Relaxed structures: TiTa2Fe3

In TiTa2Fe3, every Ti atom was replaced by Nb or Hf. Each began in the structure of TiTa2Fe3, and the atoms and the lattice relaxed within its symmetry.

TiTa2Fe3 (P4/mmm), spin-polarized, relaxed in LDA (our DFT code):
{"group": "P4/mmm", "cell": {"a": 2.96, "c": 8.908}, "sites": [["Fe", "1d", 0.5, 0.5, 0.5], ["Fe", "2h", 0.5, 0.5, 0.1605], ["Ta", "2g", 0, 0, 0.3293], ["Ti", "1a", 0, 0, 0]]}

TiTa2Fe3 (P4/mmm), spin-polarized, relaxed in mBEEF (VASP) (doubtful):
{"group": "P4/mmm", "cell": {"a": 3.009, "c": 9.063}, "sites": [["Fe", "1d", 0.5, 0.5, 0.5], ["Fe", "2h", 0.5, 0.5, 0.1656], ["Ta", "2g", 0, 0, 0.3304], ["Ti", "1a", 0, 0, 0]]}

NbTa2Fe3 (P4/mmm), spin-polarized, relaxed in LDA (our DFT code):
{"group": "P4/mmm", "cell": {"a": 2.994, "c": 9.033}, "sites": [["Fe", "1d", 0.5, 0.5, 0.5], ["Fe", "2h", 0.5, 0.5, 0.1727], ["Nb", "1a", 0, 0, 0], ["Ta", "2g", 0, 0, 0.333]]}

NbTa2Fe3 (P4/mmm), spin-polarized, relaxed in mBEEF (VASP):
{"group": "P4/mmm", "cell": {"a": 3.045, "c": 9.117}, "sites": [["Fe", "1d", 0.5, 0.5, 0.5], ["Fe", "2h", 0.5, 0.5, 0.1706], ["Nb", "1a", 0, 0, 0], ["Ta", "2g", 0, 0, 0.3339]]}

HfTa2Fe3 (P4/mmm), spin-polarized, relaxed in LDA (our DFT code):
{"group": "P4/mmm", "cell": {"a": 3.014, "c": 9.1}, "sites": [["Fe", "1d", 0.5, 0.5, 0.5], ["Fe", "2h", 0.5, 0.5, 0.1774], ["Hf", "1a", 0, 0, 0], ["Ta", "2g", 0, 0, 0.3353]]}

HfTa2Fe3 (P4/mmm), spin-polarized, relaxed in mBEEF (VASP):
{"group": "P4/mmm", "cell": {"a": 3.052, "c": 9.245}, "sites": [["Fe", "1d", 0.5, 0.5, 0.5], ["Fe", "2h", 0.5, 0.5, 0.1791], ["Hf", "1a", 0, 0, 0], ["Ta", "2g", 0, 0, 0.3354]]}
